Crystal record: Ca2AlC4 (I4/mmm)

This crystal was modelled from Ca2AlO4 (I4/mmm) by replacing O by C.

r2SCAN: meta-GGA DFT (our DFT code), gave the structure
HSE06: hybrid DFT (our DFT code), at the r2SCAN geometry
PBEsol: plane-wave DFT (our DFT code), relaxed for itself
RPA@r2SCAN: random-phase approximation (VASP), at the r2SCAN geometry

Computing times, on virtual CPUs of a shared AMD EPYC server
Method | k-points | One run
r2SCAN (our DFT code) | 11×11×11 | 48 s on 1 CPU
r2SCAN (VASP) | 11×11×11 | not given
PBEsol (our DFT code) | 11×11×11 | 30 s on 1 CPU
r2SCAN+D3(BJ) (our DFT code) | 11×11×11 | 31 s on 1 CPU
rMS-RPBEl (VASP) | 11×11×11 | not given
HSE06 (our DFT code) | 9×9×9 | 40 s on 6 CPUs
RPA@r2SCAN (VASP) | n/a | not given
One run is the wall time to compute the 7-atom cell from scratch, at fixed geometry with those k-points, plus any analysis of its bands, orbitals and charges, which differs between methods. The RPA's time for a cell covers about twenty starts of its program, on the primitive cell and several k-meshes, which count as one run.

A machine-learned potential finds that this structure, once disturbed, distorts and gains at least 1101 meV per atom. The formation energy's elemental references include diamond-cubic C. The RPA's numerical error is about 5 meV per atom in a crystal with a clear gap and 15 in one without, or at times three times that, so it doesn't resolve smaller differences. HSE06 tends to make a metal's bands too wide and its moments too large, so a GGA is often nearer to measurement. The density of states is a broadened average over interpolated bands, and can be 20% or more from the value at the Fermi level itself.

The crystal is tetragonal (I4/mmm). Its primitive cell in POSCAR format:
Ca2AlC4
1.0
0 -3.9618 0
-3.9618 0 0
1.9809 -1.9809 -6.3163
C Al Ca
4 1 2
Direct
0.5 0 0
0 0.5 0
0.157 0.843 0.6859
0.843 0.157 0.3141
0 0 0
0.3571 0.6429 0.2859
0.6429 0.3571 0.7141

Property | Method and value
Formation energy (eV/atom) | r2SCAN gives 1.259, PBEsol gives 1.344, RPA@r2SCAN gives 1.243
Volume per atom (Å³) | r2SCAN gives 14.16, PBEsol gives 13.82
Density of states at E_F (states/eV per atom) | r2SCAN gives 0.52, HSE06 gives 0.42, PBEsol gives 0.54
Highest phonon at Γ (cm⁻¹) | PBEsol gives 813

It has no band gap in r2SCAN, and the states at the Fermi level are mainly C p. It has none in HSE06 either.

At 0 K, PBEsol finds it unstable, with imaginary vibration at the zone centre (down to 261i cm⁻¹). In r2SCAN it is unstable against its elements.